Relaxed structures: WMoTe4

In WMoTe4 at 4.5 GPa, every Te atom was replaced by S or Se. Each began in the structure of WMoTe4, and the atoms and the lattice relaxed at 4.5 GPa within its symmetry.

WMoTe4 (P-6m2), at 4.5 GPa, relaxed in rev-vdW-DF2 (Quantum ESPRESSO):
{"group": "P-6m2", "cell": {"a": 3.481, "c": 13.462}, "sites": [["Mo", "1a", 0, 0, 0], ["Te", "2g", 0, 0, 0.3636], ["Te", "2h", "1/3", "2/3", 0.1356], ["W", "1d", "1/3", "2/3", 0.5]]}

WMoTe4 (P-6m2), at 4.5 GPa, relaxed in optB88-vdW (VASP):
{"group": "P-6m2", "cell": {"a": 3.503, "c": 13.552}, "sites": [["Mo", "1a", 0, 0, 0], ["Te", "2g", 0, 0, 0.3649], ["Te", "2h", "1/3", "2/3", 0.1343], ["W", "1d", "1/3", "2/3", 0.5]]}

WMoS4 (P-6m2), at 4.5 GPa, relaxed in rev-vdW-DF2 (Quantum ESPRESSO):
{"group": "P-6m2", "cell": {"a": 3.133, "c": 11.791}, "sites": [["Mo", "1a", 0, 0, 0], ["S", "2g", 0, 0, 0.3658], ["S", "2h", "1/3", "2/3", 0.1332], ["W", "1d", "1/3", "2/3", 0.5]]}

WMoS4 (P-6m2), at 4.5 GPa, relaxed in optB88-vdW (VASP):
{"group": "P-6m2", "cell": {"a": 3.156, "c": 11.876}, "sites": [["Mo", "1a", 0, 0, 0], ["S", "2g", 0, 0, 0.3668], ["S", "2h", "1/3", "2/3", 0.1323], ["W", "1d", "1/3", "2/3", 0.5]]}

WMoS4 (P-6m2), at 4.5 GPa, relaxed in r2SCAN+rVV10 (VASP):
{"group": "P-6m2", "cell": {"a": 3.14, "c": 11.844}, "sites": [["Mo", "1a", 0, 0, 0], ["S", "2g", 0, 0, 0.3678], ["S", "2h", "1/3", "2/3", 0.1315], ["W", "1d", "1/3", "2/3", 0.5]]}

WMoSe4 (P-6m2), at 4.5 GPa, relaxed in rev-vdW-DF2 (Quantum ESPRESSO):
{"group": "P-6m2", "cell": {"a": 3.255, "c": 12.465}, "sites": [["Mo", "1a", 0, 0, 0], ["Se", "2g", 0, 0, 0.3644], ["Se", "2h", "1/3", "2/3", 0.1346], ["W", "1d", "1/3", "2/3", 0.5]]}

WMoSe4 (P-6m2), at 4.5 GPa, relaxed in optB88-vdW (VASP):
{"group": "P-6m2", "cell": {"a": 3.284, "c": 12.55}, "sites": [["Mo", "1a", 0, 0, 0], ["Se", "2g", 0, 0, 0.3651], ["Se", "2h", "1/3", "2/3", 0.134], ["W", "1d", "1/3", "2/3", 0.5]]}

WMoSe4 (P-6m2), at 4.5 GPa, relaxed in r2SCAN+rVV10 (VASP):
{"group": "P-6m2", "cell": {"a": 3.263, "c": 12.501}, "sites": [["Mo", "1a", 0, 0, 0], ["Se", "2g", 0, 0, 0.3662], ["Se", "2h", "1/3", "2/3", 0.133], ["W", "1d", "1/3", "2/3", 0.5]]}
